Crystal record: Sn3PtSe8 (C2/m)

The starting structure is that of SnSe2 (P-3m1), with 1/4 of the Sn replaced by Pt in one ordered arrangement.

How was it computed?
rev-vdW-DF2: plane-wave DFT (VASP), gave the structure
PBE0@PBE: hybrid DFT (GPAW), at the rev-vdW-DF2 geometry
GLLB-SC: DFT with a model potential (GPAW), at the rev-vdW-DF2 geometry

Computing times, on virtual CPUs of a shared server
Method | k-points | One run
rev-vdW-DF2 (VASP) | 4×4×4 | not given
GLLB-SC (GPAW) | 4×4×4 | 4.1 min on 2 CPUs
PBE0@PBE (GPAW) | 2×2×2 | 91 s on 4 CPUs
One run is the wall time to compute the 12-atom cell from scratch, at fixed geometry with those k-points, plus any analysis of its bands, orbitals and charges, which differs between methods.

The PBE0@PBE k-mesh misses a band edge, which was reached by a step of 0.19 eV along the rev-vdW-DF2 bands. Spin-orbit coupling is left out of the properties listed below, though the crystal holds Pt. In rev-vdW-DF2, the conduction edge lies off the points of symmetry and was only roughly located, which at times puts the electron mass 10% or more off. In rev-vdW-DF2, the valence edge lies off the points of symmetry and was only roughly located, which at times puts the hole mass 10% or more off.

Where are the atoms?
The crystal is monoclinic (C2/m). Its primitive cell in extended XYZ format, in Å:
12
Lattice="5.8853 -3.8345 -0.0045 5.8853 3.8345 -0.0045 -0.0044 0 6.6491" pbc="T T T"
Se 4.402 2.054 1.028
Se 1.503 0 2.047
Se 4.402 -2.054 1.028
Se 7.517 0 2.281
Se 10.263 0 4.593
Se 7.365 -2.054 5.612
Se 4.249 0 4.359
Se 7.365 2.054 5.612
Sn 5.885 0 -0.005
Sn 5.883 -1.92 3.32
Sn 5.883 1.92 3.32
Pt 0 0 0

Sn has 6 Se at 2.73 to 2.81 Å; Pt has 6 Se at 2.54 Å.

What does the calculation predict?
Property | rev-vdW-DF2 | PBE0@PBE | GLLB-SC
Band gap (eV) | 0.36 | 1.54 | 0.83
Formation energy (eV/atom) | −0.373 | n/a | n/a
Volume per atom (Å³) | 25.01 | n/a | n/a
Harmonic-mean electron mass (m_e) | 0.335 | n/a | 0.367
Harmonic-mean hole mass (m_e) | 0.30 | n/a | 0.31

In rev-vdW-DF2 the gap is indirect; the valence edge is mainly Se p; the conduction edge is mainly Se p and Sn s.